Relaxed structures: Al2Ga2AsPSb2

The amount of Si in Al2Ga2AsPSb2 was varied, by putting it in place of one Al atom (next to 1 As and 3 Sb) in cells of 32 and 16 atoms. In each cell the atoms and the lattice relaxed.

Al2Ga2AsPSb2 (Pm), relaxed in PBEsol+D3 (GPAW):
{"group": "Pm", "cell": {"a": 7.132, "b": 4.122, "c": 7.152, "beta": 109.31}, "sites": [["Al", "1a", 0.4995, 0, 0.5226], ["Al", "1a", 0.995, 0, 0.9797], ["As", "1a", 0.8728, 0, 0.6203], ["Ga", "1b", 0.0116, 0.5, 0.5143], ["Ga", "1b", 0.4928, 0.5, 0.9809], ["P", "1b", 0.3758, 0.5, 0.6266], ["Sb", "1a", 0.3767, 0, 0.1302], ["Sb", "1b", 0.8758, 0.5, 0.1254]]}

Al2Ga2AsPSb2 (Pm), relaxed in rev-vdW-DF2 (CP2K):
{"group": "Pm", "cell": {"a": 7.26, "b": 4.187, "c": 7.27, "beta": 109.31}, "sites": [["Al", "1a", 0.4992, 0, 0.5207], ["Al", "1a", 0.9946, 0, 0.9815], ["As", "1a", 0.8726, 0, 0.6237], ["Ga", "1b", 0.0135, 0.5, 0.5174], ["Ga", "1b", 0.4928, 0.5, 0.9774], ["P", "1b", 0.3765, 0.5, 0.6258], ["Sb", "1a", 0.3751, 0, 0.1274], ["Sb", "1b", 0.8757, 0.5, 0.126]]}

Si substituting for Al (next to 1 As and 3 Sb) in Al2Ga2AsPSb2 (Pm), 12.5% Si, relaxed in PBE (VASP):
32
Lattice="0 6.8601 4.8549 8.3821 -0.0127 -7.2644 -8.3821 -0.0127 -7.2644" pbc="T T T"
Sb 0 0.846 -12.126
As 0 4.302 -9.693
Si 0 6.727 -9.662
Sb -2.087 0.875 -8.507
Sb 2.087 0.875 -8.507
Sb -6.303 0.828 -8.441
Sb 6.303 0.828 -8.441
Ga -2.116 3.563 -8.409
Ga 2.116 3.563 -8.409
Ga -2.119 6.67 -6.066
Ga 2.119 6.67 -6.066
P -6.283 4.259 -6.034
P -2.095 4.266 -6.035
P 2.095 4.266 -6.035
P 6.283 4.259 -6.034
Sb 0 0.873 -4.852
Al -4.183 3.571 -4.889
Al 0 3.573 -4.897
Al 4.183 3.571 -4.889
Sb -4.161 0.871 -4.827
Sb 4.161 0.871 -4.827
As -4.166 4.238 -2.423
As 4.166 4.238 -2.423
As 0 4.257 -2.435
Al -4.156 6.697 -2.386
Al 0 6.719 -2.417
Al 4.156 6.697 -2.386
Ga -2.065 3.554 -1.138
Ga 2.065 3.554 -1.138
Ga -2.066 6.68 1.23
Ga 2.066 6.68 1.23
Al 0 3.608 2.331

Si substituting for Al (next to 1 As and 3 Sb) in Al2Ga2AsPSb2 (Pm), 12.5% Si, relaxed in rev-vdW-DF2 (CP2K):
32
Lattice="0 6.8662 4.8618 8.3817 -0.0187 -7.2661 -8.3817 -0.0187 -7.2661" pbc="T T T"
Sb 0 0.823 -12.122
As 0 4.294 -9.694
Si 0 6.723 -9.663
Sb -2.088 0.88 -8.515
Sb 2.088 0.88 -8.515
Sb -6.298 0.836 -8.441
Sb 6.298 0.836 -8.441
Ga -2.124 3.576 -8.403
Ga 2.124 3.576 -8.403
Ga -2.126 6.654 -6.057
Ga 2.126 6.654 -6.057
P -6.285 4.25 -6.024
P -2.098 4.253 -6.028
P 2.098 4.253 -6.028
P 6.285 4.25 -6.024
Sb 0 0.859 -4.861
Al -4.184 3.553 -4.888
Al 0 3.557 -4.898
Al 4.184 3.553 -4.888
Sb -4.154 0.853 -4.833
Sb 4.154 0.853 -4.833
As -4.161 4.246 -2.428
As 4.161 4.246 -2.428
As 0 4.268 -2.443
Al -4.152 6.703 -2.39
Al 0 6.728 -2.426
Al 4.152 6.703 -2.39
Ga -2.059 3.574 -1.128
Ga 2.059 3.574 -1.128
Ga -2.058 6.676 1.251
Ga 2.058 6.676 1.251
Al 0 3.597 2.339

Si substituting for Al (next to 1 As and 3 Sb) in Al2Ga2AsPSb2 (Pm), 25% Si, relaxed in PBE (VASP):
16
Lattice="-8.365 0 0 -4.1825 -0.0033 7.2532 4.1825 6.8653 -2.4208" pbc="T T T"
Ga -2.08 3.571 -1.141
Ga 2.08 3.571 -1.141
P -6.273 4.279 1.226
P -2.092 4.279 1.226
Ga -6.301 6.677 1.189
Ga -2.064 6.677 1.189
Al 0 3.614 2.341
Sb -8.365 0.877 2.417
Sb -4.182 0.892 2.409
Al -4.183 3.594 2.364
As -4.183 4.242 4.825
As -8.365 4.319 4.822
Si -8.365 6.76 4.824
Al -4.183 6.684 4.86
Sb -10.45 0.86 6.041
Sb -6.28 0.86 6.041

Si substituting for Al (next to 1 As and 3 Sb) in Al2Ga2AsPSb2 (Pm), 25% Si, relaxed in PBEsol+D3 (GPAW):
16
Lattice="-8.2041 0 0 -4.102 0 7.1212 4.102 6.7385 -2.3737" pbc="T T T"
Ga -2.051 3.497 -1.122
Ga 2.051 3.497 -1.122
P -6.153 4.196 1.202
P -2.051 4.196 1.202
Ga -6.183 6.57 1.171
Ga -2.021 6.57 1.171
Al -4.102 3.528 2.32
Al 0 3.551 2.304
Sb -8.204 0.873 2.377
Sb -4.102 0.885 2.36
As -4.102 4.14 4.743
As -8.204 4.243 4.733
Si -8.204 6.65 4.742
Al -4.102 6.547 4.779
Sb -10.244 0.852 5.934
Sb -6.165 0.852 5.934

Si substituting for Al (next to 1 As and 3 Sb) in Al2Ga2AsPSb2 (Pm), 25% Si, relaxed in r2SCAN (GPAW):
16
Lattice="-8.2665 0 0 -4.1332 0.0024 7.1731 4.1332 6.7917 -2.3887" pbc="T T T"
Ga -2.058 3.527 -1.132
Ga 2.058 3.527 -1.132
P -6.2 4.236 1.214
P -2.067 4.236 1.214
Ga -6.226 6.623 1.185
Ga -2.041 6.623 1.185
Al -4.133 3.546 2.347
Al 0 3.572 2.324
Sb -8.266 0.869 2.389
Sb -4.133 0.879 2.384
As -4.133 4.202 4.777
As -8.266 4.273 4.77
Al -4.133 6.621 4.811
Si -8.266 6.689 4.775
Sb -10.33 0.861 5.975
Sb -6.203 0.861 5.975

Si substituting for Al (next to 1 As and 3 Sb) in Al2Ga2AsPSb2 (Pm), 25% Si, relaxed in rev-vdW-DF2 (CP2K):
16
Lattice="-8.3718 0 0 -4.1859 -0.0051 7.2584 4.1859 6.8668 -2.4242" pbc="T T T"
Ga -2.076 3.586 -1.142
Ga 2.076 3.586 -1.142
P -6.28 4.272 1.231
P -2.092 4.272 1.231
Ga -6.308 6.671 1.19
Ga -2.064 6.671 1.19
Al 0 3.606 2.346
Sb -8.372 0.87 2.423
Sb -4.186 0.885 2.407
Al -4.186 3.588 2.365
As -8.372 4.313 4.825
As -4.186 4.252 4.82
Si -8.372 6.758 4.823
Al -4.186 6.692 4.856
Sb -10.456 0.867 6.043
Sb -6.287 0.867 6.043
